Crystal record: Zr2CdZn6 (P6/mmm)

Zr2CdZn6 was modelled from Zr2AgZn6 (P6/mmm) by replacing Ag by Cd.

Method
Structure relaxed by r2SCAN in our DFT code. Also run on that structure: the hybrid HSE06 (our DFT code). Relaxed separately: PBEsol (our DFT code) and the machine-learned potential PET-OMAD-S.

Computing times, on virtual CPUs of a shared AMD EPYC server
Method | k-points | One run
r2SCAN (our DFT code) | 5×5×10 | 49 s on 1 CPU
PBEsol (our DFT code) | 5×5×10 | 29 s on 1 CPU
SCAN (GPAW) | 5×5×10 | not given
HSE06 (our DFT code) | 5×5×10 | 54 s on 6 CPUs
PET-OMAD-S | n/a | under 1 s on 1 CPU
One run is the wall time to compute the 9-atom cell from scratch, at fixed geometry with those k-points, plus any analysis of its bands, orbitals and charges, which differs between methods.

A machine-learned potential finds that this structure, once disturbed, distorts and gains at least 9 meV per atom. HSE06 tends to make a metal's bands too wide and its moments too large, so a GGA is often nearer to measurement. The density of states is a broadened average over interpolated bands, and can be 20% or more from the value at the Fermi level itself.

Properties
Property | r2SCAN | HSE06 | PBEsol | PET-OMAD-S
Formation energy (eV/atom) | −0.212 | n/a | −0.198 | −0.205
Volume per atom (Å³) | 17.04 | n/a | 16.55 | 16.45
Bulk modulus (GPa) | n/a | n/a | 93 | 88
Density of states at E_F (states/eV per atom) | 0.47 | 0.38 | 0.56 | n/a
Highest phonon at Γ (cm⁻¹) | n/a | n/a | 226 | 220

It has no band gap in r2SCAN, and the states at the Fermi level are mainly Zr d and Zn p. It has none in HSE06 either.

Stability
At 0 K, PBEsol finds no imaginary vibration at the zone centre.

Structure
The crystal is hexagonal (P6/mmm). Its primitive cell in extended XYZ format, in Å:
9
Lattice="7.5203 0 0 -3.7602 6.5128 0 0 0 3.1306" pbc="T T T"
Zn 2.516 0 1.565
Zn 5.004 0 1.565
Zn 1.258 2.179 1.565
Zn 2.502 4.334 1.565
Zn -1.258 2.179 1.565
Zn -2.502 4.334 1.565
Zr 0 4.342 0
Zr 3.76 2.171 0
Cd 0 0 0